Relaxed structures: Ti4V2CN

In Ti4V2CN, every V atom was replaced by Nb, Hf or Ta. Each began in the structure of Ti4V2CN, and the atoms and the lattice relaxed within its symmetry.

Ti4V2CN (P-3m1), relaxed in r2SCAN (VASP):
{"group": "P-3m1", "cell": {"a": 2.935, "c": 13.981}, "sites": [["C", "1a", 0, 0, 0], ["N", "1b", 0, 0, 0.5], ["Ti", "2d", "1/3", "2/3", 0.5873], ["Ti", "2d", "1/3", "2/3", 0.912], ["V", "2d", "1/3", "2/3", 0.2525]]}

Ti4V2CN (P-3m1), relaxed in LDA (VASP):
{"group": "P-3m1", "cell": {"a": 2.884, "c": 13.683}, "sites": [["C", "1a", 0, 0, 0], ["N", "1b", 0, 0, 0.5], ["Ti", "2d", "1/3", "2/3", 0.5875], ["Ti", "2d", "1/3", "2/3", 0.9108], ["V", "2d", "1/3", "2/3", 0.2519]]}

Ti4V2CN (P-3m1), relaxed in PBE (SIESTA):
{"group": "P-3m1", "cell": {"a": 2.947, "c": 14.043}, "sites": [["C", "1a", 0, 0, 0], ["N", "1b", 0, 0, 0.5], ["Ti", "2d", "1/3", "2/3", 0.5868], ["Ti", "2d", "1/3", "2/3", 0.9123], ["V", "2d", "1/3", "2/3", 0.2523]]}

Ti4Nb2CN (P-3m1), unstable to distortion according to a learned potential, relaxed in LDA (VASP):
{"group": "P-3m1", "cell": {"a": 2.925, "c": 14.501}, "sites": [["C", "1a", 0, 0, 0], ["N", "1b", 0, 0, 0.5], ["Nb", "2d", "1/3", "2/3", 0.2524], ["Ti", "2d", "1/3", "2/3", 0.5801], ["Ti", "2d", "1/3", "2/3", 0.9178]]}

Ti4Nb2CN (P-3m1), unstable to distortion according to a learned potential, relaxed in PBE (SIESTA):
{"group": "P-3m1", "cell": {"a": 2.987, "c": 14.782}, "sites": [["C", "1a", 0, 0, 0], ["N", "1b", 0, 0, 0.5], ["Nb", "2d", "1/3", "2/3", 0.2524], ["Ti", "2d", "1/3", "2/3", 0.5802], ["Ti", "2d", "1/3", "2/3", 0.9184]]}

Ti4Hf2CN (P-3m1), relaxed in LDA (VASP):
{"group": "P-3m1", "cell": {"a": 2.988, "c": 14.746}, "sites": [["C", "1a", 0, 0, 0], ["Hf", "2d", "1/3", "2/3", 0.2532], ["N", "1b", 0, 0, 0.5], ["Ti", "2d", "1/3", "2/3", 0.577], ["Ti", "2d", "1/3", "2/3", 0.921]]}

Ti4Hf2CN (P-3m1), relaxed in PBE (SIESTA):
{"group": "P-3m1", "cell": {"a": 3.058, "c": 15.048}, "sites": [["C", "1a", 0, 0, 0], ["Hf", "2d", "1/3", "2/3", 0.253], ["N", "1b", 0, 0, 0.5], ["Ti", "2d", "1/3", "2/3", 0.5772], ["Ti", "2d", "1/3", "2/3", 0.9217]]}

Ti4Ta2CN (P-3m1), unstable to distortion according to a learned potential, relaxed in LDA (VASP):
{"group": "P-3m1", "cell": {"a": 2.926, "c": 14.454}, "sites": [["C", "1a", 0, 0, 0], ["N", "1b", 0, 0, 0.5], ["Ta", "2d", "1/3", "2/3", 0.2523], ["Ti", "2d", "1/3", "2/3", 0.5804], ["Ti", "2d", "1/3", "2/3", 0.9174]]}

Ti4Ta2CN (P-3m1), unstable to distortion according to a learned potential, relaxed in PBE (SIESTA):
{"group": "P-3m1", "cell": {"a": 2.99, "c": 14.719}, "sites": [["C", "1a", 0, 0, 0], ["N", "1b", 0, 0, 0.5], ["Ta", "2d", "1/3", "2/3", 0.2524], ["Ti", "2d", "1/3", "2/3", 0.5807], ["Ti", "2d", "1/3", "2/3", 0.9179]]}

Ti4Hf2CN (P-3m1), held on the lattice of Ti4V2CN, relaxed in r2SCAN (VASP):
{"group": "P-3m1", "cell": {"a": 2.935, "c": 13.981}, "sites": [["C", "1a", 0, 0, 0], ["Hf", "2d", "1/3", "2/3", 0.2517], ["N", "1b", 0, 0, 0.5], ["Ti", "2d", "1/3", "2/3", 0.5821], ["Ti", "2d", "1/3", "2/3", 0.9168]]}

Ti4Hf2CN (P-3m1), held on the lattice of Ti4V2CN, relaxed in LDA (VASP):
{"group": "P-3m1", "cell": {"a": 2.884, "c": 13.684}, "sites": [["C", "1a", 0, 0, 0], ["Hf", "2d", "1/3", "2/3", 0.2508], ["N", "1b", 0, 0, 0.5], ["Ti", "2d", "1/3", "2/3", 0.5823], ["Ti", "2d", "1/3", "2/3", 0.9156]]}

Ti4Hf2CN (P-3m1), held on the lattice of Ti4V2CN, relaxed in PBE (SIESTA):
{"group": "P-3m1", "cell": {"a": 2.947, "c": 14.046}, "sites": [["C", "1a", 0, 0, 0], ["Hf", "2d", "1/3", "2/3", 0.2514], ["N", "1b", 0, 0, 0.5], ["Ti", "2d", "1/3", "2/3", 0.5816], ["Ti", "2d", "1/3", "2/3", 0.917]]}
